NiZn2Si (I4/mmm)

NiZn2Si was built from NiCu2Si (I4/mmm) by replacing Cu by Zn.

r2SCAN: meta-GGA DFT (our DFT code), gave the structure
HSE06: hybrid DFT (our DFT code), relaxed for itself
PBEsol: plane-wave DFT (our DFT code), relaxed for itself

Computing times, on virtual CPUs of a shared AMD EPYC server
Method | k-points | One run
r2SCAN (our DFT code) | 11×11×11 | 39 s on 1 CPU
r2SCAN (VASP) | 11×11×11 | not given
PBEsol (our DFT code) | 11×11×11 | 21 s on 1 CPU
r2SCAN+rVV10 (our DFT code) | 11×11×11 | 14 s on 1 CPU
HSE06 (our DFT code) | 9×9×9 | 23 s on 4 CPUs
PBEsol+DMFT (w2dynamics) | 18×18×18 | not given
One run is the wall time to compute the 4-atom cell from scratch, at fixed geometry with those k-points, plus any analysis of its bands, orbitals and charges, which differs between methods. DMFT's k-points and times are for primitive cells, which can have fewer atoms, and one run covers its bands and all the iterations of its loop.

The properties listed below are for a state with no moment on Ni. HSE06 tends to make a metal's bands too wide and its moments too large, so a GGA is often nearer to measurement. The density of states is a broadened average over interpolated bands, and can be 20% or more from the value at the Fermi level itself.

Property | Method and value
Formation energy (eV/atom) | r2SCAN gives −0.024, HSE06 gives −0.033, PBEsol gives −0.098
Volume per atom (Å³) | r2SCAN gives 12.55, HSE06 gives 12.82, PBEsol gives 12.46
Bulk modulus (GPa) | HSE06 gives 126, PBEsol gives 139
Density of states at E_F (states/eV per atom) | r2SCAN gives 0.38, HSE06 gives 0.33, PBEsol gives 0.39
Shear modulus (GPa) | HSE06 gives 36, PBEsol gives 39
Debye temperature from elasticity (K) | HSE06 gives 324, PBEsol gives 335

It has no band gap in r2SCAN. It has none in HSE06 either. BLYP in the program VASP disagrees on the volume per atom, giving 14.09 Å³. Dynamical mean-field theory (PBEsol+DMFT in w2dynamics; U = 8.5 eV and J = 0.93 eV on Ni d) describes the paramagnet at 600 K. Such results depend on U and J. The paramagnet is a Fermi liquid. It has a mass enhancement of 1.1 and no large unscreened d moment.

At 0 K, PBEsol finds no imaginary vibration at the zone centre.

The crystal is tetragonal (I4/mmm). Its primitive cell in JSON:
{"lattice_angstrom": [[-3.6105, 0.0, 0.0], [0.0, 3.6105, 0.0], [1.8053, -1.8053, -3.8494]], "species": ["Si", "Ni", "Zn", "Zn"], "fractional": [[0.5, 0.5, 0.0], [0.0, 0.0, 0.0], [0.75, 0.25, 0.5], [0.25, 0.75, 0.5]]}